Relaxed structures: TaC

In TaC, a fraction x of the Ta atoms was replaced by Hf. Every composition used one cell of 8 atoms with 4 of these sites, and the atoms and the lattice relaxed.

Hf3TaC4 (Pm-3m), relaxed in PBE (ABINIT):
{"group": "Pm-3m", "cell": {"a": 4.602}, "sites": [["C", "1a", 0, 0, 0], ["C", "3c", 0, 0.5, 0.5], ["Hf", "3d", 0, 0, 0.5], ["Ta", "1b", 0.5, 0.5, 0.5]]}
